Magnetic moments of AgFeCo4O8 (R3m)

The starting structure is that of LiRh3Fe2O8 (R3m), with the Fe on one of its sites replaced by Co, Li replaced by Ag, and Rh replaced by Co.

VASP relaxed the atoms and the lattice in PBE+U, with PBE PAW potentials (O, Fe_pv, Co, Ag), a 520 eV cutoff, Gaussian smearing of 0.05 eV, U = 5.3 eV on Fe d, U = 3.32 eV on Co d and 5×5×5 k-points along the computed cell's own vectors. r2SCAN was run once at that geometry, with no U, from the same starting spins. The spins are collinear and spin–orbit coupling is left out, so no moment has an orbital part. An atom's moment is the part within a sphere round it, so the atoms' moments needn't add up to the cell's. In a test, such moments on V to Ni lay typically 0.2 to 0.4 μB from measured ordered moments. In a test, a search of spin orders like the one below ended with antiparallel spins for three in four known antiferromagnets, and with parallel ones for seven in eight ferromagnets.

Computing times, on virtual CPUs of a shared server
Method | k-points | Work | Runs | Total CPU time
PBE+U (VASP) | 5×5×5 | 1 cell of 14 atoms, relaxed | 24 | 8.4 h
r2SCAN (VASP) | 5×5×5 | 1 cell of 14 atoms, fixed geometry | 1 | 23 min
A total includes any relaxation, mostly from another method's geometry, and further runs for band edges, spin states, other properties or references, whose cells and meshes can differ.

In a metal, r2SCAN tends to overstate moments. The PBE+U formation energy is against the pure elements, each relaxed by the same method but with no U on Fe or Co. It includes the fitted corrections of Wang et al. (2021) that the Materials Project uses: −0.687 eV for each O, −2.256 eV for each Fe and −1.638 eV for each Co. In a test on known compounds, such values lay typically 0.05 eV per atom from measured enthalpies, and over 0.18 in one case of ten. It doesn't show whether the crystal is stable against other compounds.

Net spin moment of the 14-atom cell: PBE+U gives 1.00 μB, r2SCAN gives 1.00 μB
Formation energy: PBE+U gives −1.234 eV/atom
Volume: PBE+U gives 10.46 Å³ per atom

In PBE+U the state given has antiparallel spins that don't cancel, and no gap or one of under 0.1 eV. Its spins started with sizes of 5 μB on Fe and 0.6 μB on some of the Co. The crystal was first relaxed from a start with parallel spins, and two other patterns of signs were then tried at that geometry. The lower lay 12 meV per atom of Co or Fe below the first state, so it was relaxed in its turn and is the one given. The first had parallel spins, with a net moment of 7.00 μB for this cell. An order that wasn't tried may lie lower. The relaxation kept the symmetry of the atoms and their starting spins. Any distortions of under 0.02 Å were then averaged out.

The crystal is trigonal (R3m). Its 14-atom cell in fractional coordinates:
a, b, c = 5.97, 5.97, 5.97 Å; α, β, γ = 58.83°, 58.83°, 58.83°
O 0.3964 0.3964 0.3964
O 0.3893 0.3893 0.8139
O 0.8139 0.3893 0.3893
O 0.3893 0.8139 0.3893
O 0.8599 0.8599 0.8599
O 0.8674 0.8674 0.4125
O 0.4125 0.8674 0.8674
O 0.8674 0.4125 0.8674
Fe 0.6276 0.6276 0.6276
Co 0.999 0.999 0.999
Co 0.6238 0.6238 0.1273
Co 0.1273 0.6238 0.6238
Co 0.6238 0.1273 0.6238
Ag 0.2525 0.2525 0.2525

Spin moments in μB, in the same order of atoms:
PBE+U: −0.01 −0.06 −0.06 −0.06 −0.03 0.04 0.04 0.04 4.20 −2.66 −0.05 −0.05 −0.05 −0.24
r2SCAN: 0.00 −0.01 −0.01 −0.01 −0.06 0.02 0.02 0.02 3.91 −2.63 −0.06 −0.06 −0.06 −0.12